Relaxed structures from a DFT study of interstitial Ag in SiC (F-43m)

They can include metastable forms and reference structures, such as a clean host or a free molecule. Learned potentials proposed many of the starting structures, and made any amorphous part.

A periodic cell (AgC36Si36, charge +2, net moment 1 μB), relaxed in DD-RSH-CAM:
73
Lattice="0 -4.3567 8.7134 8.7134 0 4.3567 -4.3567 8.7134 0" pbc="T T T"
C 1.076 1.08 1.084
C -1.099 3.255 1.086
Si 2.154 0.028 2.209
Si -0.003 2.167 2.164
Si 2.188 4.336 2.191
Si -2.174 4.363 2.165
Si 0.026 6.543 2.2
C -1.1 1.067 3.229
C -1.093 5.453 3.248
C 1.073 -1.081 3.264
C 3.245 1.078 3.282
C 1.08 3.253 3.252
C 3.251 5.434 3.279
C 1.096 7.634 3.273
Si -0.02 0.009 4.337
Si 2.178 2.186 4.339
Si 0.012 4.372 4.317
Si 4.354 4.371 4.348
Si -2.185 6.542 4.336
Si 4.349 -0.007 4.356
Si 8.682 0.012 4.368
Si 6.533 2.157 4.358
Si 2.167 6.54 4.359
C 3.257 -1.101 5.428
C 1.094 1.079 5.422
C 5.433 1.085 5.439
C -1.071 3.305 5.401
C 3.265 3.275 5.42
C 1.087 5.44 5.425
C -3.281 5.458 5.422
C 3.257 7.616 5.438
C 5.443 5.448 5.457
Si -0.011 -2.198 6.532
Si 2.16 -0.023 6.503
Si 6.513 -0.018 6.508
Si 4.332 2.175 6.502
Si 0.211 2.252 6.532
Si -2.185 4.427 6.517
Si 2.21 4.388 6.5
Si -0.013 6.516 6.497
Si 4.347 6.551 6.533
Ag -2.092 1.722 6.611
C 1.082 -1.109 7.606
C 5.424 -1.12 7.581
C 3.219 1.087 7.574
C -3.297 3.309 7.642
C 1.164 3.345 7.645
C 5.413 3.287 7.578
C -1.088 5.445 7.615
C 3.282 5.441 7.592
C -0.713 1.334 7.988
Si 6.512 2.188 8.549
Si 6.513 -2.238 8.63
Si 4.248 -0.076 8.602
Si 2.156 -2.208 8.698
Si 2.186 2.178 8.712
Si 0.002 4.377 8.71
Si 4.353 4.367 8.697
Si 0.088 -0.055 8.794
Si -2.163 2.258 8.919
C 5.266 1.04 9.628
C 7.621 -1.156 9.737
C 5.436 -3.254 9.793
C 3.232 -1.122 9.783
C 1.143 1.095 9.849
C 3.241 3.302 9.781
C -1.051 3.344 9.879
Si 6.224 -0.414 10.584
Si 4.279 -2.241 10.873
Si 4.205 2.196 10.879
Si 2.158 4.373 10.889
C 7.61 -3.267 11.972
C 5.385 -1.155 11.985

A periodic cell (AgC36Si36, charge +1), relaxed in DD-RSH-CAM:
73
Lattice="0 -4.3567 8.7134 8.7134 0 4.3567 -4.3567 8.7134 0" pbc="T T T"
C 1.092 1.102 1.103
C -1.084 3.25 1.112
Si 2.177 0.018 2.188
Si 0.017 2.177 2.185
Si -2.167 4.359 2.177
Si 0.029 6.546 2.18
C -1.071 1.056 3.233
C -1.079 5.466 3.241
C 1.09 -1.084 3.255
C 3.271 1.085 3.269
C 1.104 3.264 3.252
C 3.238 5.426 3.294
C 1.102 7.633 3.272
Si 0.001 -0.009 4.346
Si 2.191 2.181 4.335
Si 0.055 4.407 4.301
Si -2.169 6.55 4.329
Si 4.359 -0.001 4.356
Si 8.666 0.053 4.408
Si 6.527 2.174 4.382
Si 4.351 4.357 4.363
Si 2.179 6.552 4.371
C -0.983 3.363 5.34
C 3.275 -1.102 5.434
C 1.122 1.057 5.41
C 3.258 3.267 5.436
C -3.283 5.477 5.412
C 1.107 5.46 5.437
C 5.438 1.081 5.455
C 5.423 5.431 5.476
C 3.256 7.627 5.457
Si 0 -2.181 6.541
Si 2.184 -0.028 6.522
Si 6.519 -0.019 6.53
Ag -2.179 2.176 6.53
Si 0.179 2.177 6.522
Si 4.332 2.17 6.517
Si 2.193 4.374 6.522
Si -2.17 4.533 6.53
Si 0.018 6.536 6.515
Si 4.341 6.545 6.545
C 1.108 -1.116 7.624
C 5.44 -1.107 7.609
C 3.245 1.079 7.6
C 1.124 3.291 7.636
C 5.415 3.285 7.588
C 3.267 5.447 7.619
C -1.056 5.475 7.64
C -0.986 0.985 7.721
C -3.359 3.373 7.725
Si 6.529 2.171 8.532
Si 2.182 -2.188 8.726
Si 6.525 -2.191 8.695
Si 4.306 -0.054 8.662
Si 2.182 2.169 8.708
Si 0.012 4.365 8.712
Si 4.352 4.364 8.704
Si 0.055 -0.053 8.763
Si -2.175 2.189 8.888
C 5.338 0.99 9.701
C 5.442 -3.258 9.802
C 3.258 -1.106 9.8
C 7.64 -1.125 9.775
C 1.116 1.086 9.817
C -1.056 3.3 9.832
C 3.236 3.299 9.782
Si 4.34 -2.191 10.887
Si 6.532 -0.179 10.896
Si 2.188 -0.017 10.89
Si 4.18 2.182 10.892
Si 2.165 4.382 10.898
C 7.606 -3.245 11.988
C 5.414 -1.123 12.01

A periodic cell (AgC36Si36, net moment 1 μB), relaxed in DD-RSH-CAM:
73
Lattice="0 -4.3567 8.7134 8.7134 0 4.3567 -4.3567 8.7134 0" pbc="T T T"
C 1.093 1.101 1.103
C -1.087 3.249 1.111
Si 2.176 0.017 2.19
Si 0.02 2.18 2.183
Si -2.168 4.361 2.176
Si 0.029 6.543 2.182
C -1.07 1.062 3.233
C -1.082 5.466 3.244
C 1.088 -1.084 3.259
C 3.272 1.085 3.265
C 1.106 3.266 3.253
C 3.237 5.428 3.291
C 1.1 7.63 3.273
Si 0.003 -0.003 4.35
Si 2.195 2.18 4.334
Si 0.057 4.411 4.301
Si -2.171 6.55 4.334
Si 4.358 -0.001 4.354
Si 8.664 0.055 4.41
Si 6.525 2.173 4.379
Si 4.351 4.357 4.36
Si 2.179 6.55 4.372
C -0.987 3.367 5.336
C 3.275 -1.101 5.435
C 1.125 1.064 5.414
C 3.262 3.267 5.435
C -3.283 5.477 5.418
C 1.11 5.46 5.44
C 5.438 1.081 5.452
C 5.421 5.432 5.477
C 3.255 7.628 5.458
Si -0.001 -2.179 6.544
Si 2.185 -0.024 6.522
Si 6.521 -0.014 6.529
Ag -2.177 2.175 6.531
Si 0.177 2.177 6.524
Si 4.332 2.169 6.516
Si 2.198 4.373 6.523
Si -2.169 4.532 6.53
Si 0.018 6.536 6.516
Si 4.341 6.546 6.547
C 1.108 -1.114 7.625
C 5.444 -1.107 7.606
C 3.245 1.079 7.602
C 1.127 3.29 7.632
C 5.417 3.283 7.586
C 3.269 5.446 7.623
C -1.058 5.474 7.64
C -0.989 0.981 7.725
C -3.359 3.375 7.727
Si 6.53 2.173 8.534
Si 2.181 -2.185 8.726
Si 6.527 -2.192 8.696
Si 4.306 -0.056 8.657
Si 2.181 2.171 8.708
Si 0.01 4.36 8.712
Si 4.352 4.362 8.707
Si 0.054 -0.054 8.766
Si -2.177 2.186 8.889
C 5.342 0.985 9.696
C 5.441 -3.261 9.797
C 3.258 -1.106 9.798
C 7.641 -1.124 9.776
C 1.115 1.085 9.815
C -1.06 3.295 9.835
C 3.234 3.295 9.786
Si 4.34 -2.192 10.883
Si 6.531 -0.179 10.893
Si 2.187 -0.015 10.888
Si 4.184 2.182 10.892
Si 2.162 4.379 10.897
C 7.603 -3.247 11.987
C 5.415 -1.124 12.004

A periodic cell (AgC36Si36, charge +3), relaxed in DD-RSH-CAM:
73
Lattice="0 -4.3567 8.7134 8.7134 0 4.3567 -4.3567 8.7134 0" pbc="T T T"
C 1.074 1.08 1.084
C -1.108 3.248 1.091
Si 2.145 0.031 2.208
Si -0.007 2.161 2.168
Si 2.176 4.327 2.181
Si -2.179 4.36 2.169
Si 0.018 6.548 2.208
C -1.102 1.065 3.233
C 1.077 3.254 3.247
C -1.098 5.453 3.246
C 1.073 -1.081 3.264
C 3.25 1.08 3.28
C 3.237 5.437 3.265
C 1.095 7.637 3.272
Si -0.02 0.009 4.334
Si 2.181 2.189 4.335
Si 0.014 4.375 4.315
Si 4.344 4.372 4.343
Si -2.187 6.542 4.337
Si 4.35 -0.007 4.356
Si 8.678 0.011 4.371
Si 6.529 2.148 4.355
Si 2.163 6.542 4.356
C 3.259 -1.102 5.427
C 1.103 1.077 5.421
C 5.432 1.084 5.439
C -1.074 3.309 5.404
C 3.264 3.277 5.419
C 1.087 5.442 5.423
C -3.281 5.458 5.421
C 3.255 7.614 5.437
C 5.435 5.447 5.457
Si -0.014 -2.208 6.53
Si 2.169 -0.027 6.503
Si 6.513 -0.019 6.507
Si 4.336 2.176 6.5
Si 0.228 2.251 6.523
Si -2.183 4.431 6.518
Si 2.211 4.393 6.492
Si -0.012 6.516 6.495
Si 4.342 6.553 6.536
Ag -2.07 1.735 6.628
C 1.088 -1.117 7.598
C 5.426 -1.12 7.582
C 3.226 1.09 7.579
C -3.294 3.312 7.637
C 5.414 3.286 7.58
C -1.085 5.444 7.615
C 3.281 5.442 7.599
C 1.167 3.35 7.654
C -0.679 1.346 8.023
Si 6.51 -2.24 8.629
Si 4.252 -0.083 8.602
Si 6.51 2.183 8.55
Si 2.159 -2.215 8.697
Si 2.196 2.185 8.708
Si 0.004 4.383 8.71
Si 4.355 4.365 8.698
Si 0.078 -0.101 8.786
Si -2.177 2.257 8.933
C 5.279 1.046 9.641
C 7.623 -1.144 9.748
C 5.438 -3.248 9.796
C 3.229 -1.12 9.781
C 1.119 1.12 9.825
C 3.244 3.302 9.783
C -1.044 3.347 9.879
Si 6.214 -0.42 10.574
Si 4.276 -2.242 10.87
Si 4.207 2.192 10.876
Si 2.157 4.37 10.888
C 7.608 -3.271 11.971
C 5.394 -1.141 11.986
